Relaxed structures: LaInAl

One point defect at a time was put into LaInAl: Al vacancy; Al-on-In antisite; Al-on-La antisite. The perfect cell has 36 atoms. Its lattice was held, and the atoms relaxed.

A neutral Al vacancy in LaInAl (P-6m2), 36-atom cell, relaxed in PBEsol (VASP) (doubtful: the cell's symmetry or starting geometry may have kept it from a lower structure):
{"group": "P-6m2", "cell": {"a": 9.522, "c": 11.565}, "sites": [["Al", "2g", 0, 0, 0.3715], ["Al", "3j", 0.5018, 0.0036, 0], ["Al", "6n", 0.5006, 0.0011, 0.331], ["In", "1c", "1/3", "2/3", 0], ["In", "2h", "1/3", "2/3", 0.3208], ["In", "3j", 0.3215, 0.1607, 0], ["In", "6n", 0.33, 0.165, 0.3244], ["La", "1f", "2/3", "1/3", 0.5], ["La", "2i", "2/3", "1/3", 0.1632], ["La", "3k", 0.174, 0.3479, 0.5], ["La", "6n", 0.1657, 0.3315, 0.1632]]}

A neutral Al-on-In antisite in LaInAl (P-6m2), 36-atom cell, relaxed in PBEsol (VASP) (doubtful: the cell's symmetry or starting geometry may have kept it from a lower structure):
{"group": "P-6m2", "cell": {"a": 9.522, "c": 11.565}, "sites": [["Al", "1a", 0, 0, 0], ["Al", "1e", "2/3", "1/3", 0], ["Al", "2i", "2/3", "1/3", 0.3267], ["Al", "3j", 0.1629, 0.3257, 0], ["Al", "6n", 0.1668, 0.3335, 0.3395], ["In", "2g", 0, 0, 0.3326], ["In", "3j", 0.0014, 0.5007, 0], ["In", "6n", 0.5001, 0.0002, 0.3277], ["La", "1d", "1/3", "2/3", 0.5], ["La", "2h", "1/3", "2/3", 0.1658], ["La", "3k", 0.3371, 0.1685, 0.5], ["La", "6n", 0.3283, 0.1641, 0.1651]]}

A neutral Al-on-La antisite in LaInAl (P-6m2), 36-atom cell, relaxed in PBEsol (VASP) (doubtful: the cell's symmetry or starting geometry may have kept it from a lower structure):
{"group": "P-6m2", "cell": {"a": 9.522, "c": 11.565}, "sites": [["Al", "1a", 0, 0, 0], ["Al", "1d", "1/3", "2/3", 0.5], ["Al", "2h", "1/3", "2/3", 0.1392], ["Al", "3k", 0.3333, 0.1666, 0.5], ["Al", "6n", 0.324, 0.162, 0.1292], ["In", "1f", "2/3", "1/3", 0.5], ["In", "2i", "2/3", "1/3", 0.1661], ["In", "3k", 0.166, 0.332, 0.5], ["In", "6n", 0.1672, 0.3344, 0.1678], ["La", "2g", 0, 0, 0.3174], ["La", "3j", 0.5005, 0.001, 0], ["La", "6n", 0.5008, 0.0017, 0.3264]]}
